Relaxed structures: WSSe

In WSSe, one W atom in 8 (next to 6 S) was replaced by Nb or Bi. All runs used one cell of 24 atoms, in which the atoms and the lattice relaxed.

Bi substituting for W (next to 6 S) in WSSe (P-6m2), 1 in 8, relaxed in PBE+D3(BJ) (GPAW):
{"group": "P-6m2", "cell": {"a": 6.648, "c": 12.247}, "sites": [["Bi", "1b", 0, 0, 0.5], ["S", "2h", "1/3", "2/3", 0.3782], ["S", "6n", 0.366, 0.183, 0.3698], ["Se", "2g", 0, 0, 0.1365], ["Se", "6n", 0.0001, 0.5001, 0.136], ["W", "1c", "1/3", "2/3", 0], ["W", "3j", 0.3331, 0.1665, 0], ["W", "3k", 0.5039, 0.0079, 0.5]]}
